Computed properties of Cu2SnCl6 (R-3)

The starting structure is a calculated one, made by putting other elements into a structure from the Materials Project or the Crystallography Open Database and relaxing it with the learned potential PET-OMat.

How was it computed?
Structure relaxed by HSE06+D3 in the program VASP. Relaxed separately: r2SCAN+D3(BJ) (our DFT code) and the machine-learned potential PET-OMat-S+D3(BJ).

Computing times, on virtual CPUs of a shared AMD EPYC server
Method | k-points | One run
HSE06+D3 (VASP) | 2×2×2 | not given
r2SCAN+D3(BJ) (our DFT code) | 5×5×5 | 52 s on 1 CPU
r2SCAN (GPAW) | 5×5×5 | not given
TM (VASP) | 5×5×5 | not given
revPBE0 (VASP) | 3×3×3 | not given
PET-OMat-S+D3(BJ) | n/a | under 1 s on 1 CPU
One run is the wall time to compute the 9-atom cell from scratch, at fixed geometry with those k-points, plus any analysis of its bands, orbitals and charges, which differs between methods. Semilocal runs correct the energies, forces and stresses of HSE06+D3 (VASP) for a coarse k-mesh, and a single run's time leaves them out.

HSE06+D3 (VASP): In tests on layered crystals, this functional mostly had a layer's own lattice within 1%, but put the layers 2 to 3% too far apart. The HSE06+D3 k-mesh is coarse, which can put its gap about 0.1 eV off.

What does the calculation predict?
Property | Method and value
Band gap (eV) | HSE06+D3 gives 2.31, r2SCAN+D3(BJ) gives 0.90
Formation energy (eV/atom) | r2SCAN+D3(BJ) gives −0.932, PET-OMat-S+D3(BJ) gives −0.952
Volume per atom (Å³) | HSE06+D3 gives 24.12, r2SCAN+D3(BJ) gives 22.61, PET-OMat-S+D3(BJ) gives 22.74
Bulk modulus (GPa) | PET-OMat-S+D3(BJ) gives 21

In HSE06+D3 the gap is direct; the valence edge is mainly Cu d and Cl p; the conduction edge is mainly Sn s and Cl p. revPBE0 typically makes a semiconductor's gap 0.6 eV too wide. The hybrid revPBE0 in the program VASP disagrees on the band gap, giving 3.06 eV. Local-orbital LDA in the program SIESTA disagrees on the volume per atom, giving 20.61 Å³.

What is known of its stability?
At 0 K, HSE06+D3 finds no imaginary vibration at the zone centre.

Where are the atoms?
data_Cu2SnCl6
_symmetry_space_group_name_H-M 'R-3'
_symmetry_Int_Tables_number 148
_cell_length_a 6.405
_cell_length_b 6.405
_cell_length_c 18.335
_cell_angle_alpha 90
_cell_angle_beta 90
_cell_angle_gamma 120
loop_
_atom_site_label
_atom_site_fract_x
_atom_site_fract_y
_atom_site_fract_z
Cl1 0.3599 0.0172 0.255
Cu1 0 0 0.2627
Sn1 0 0 0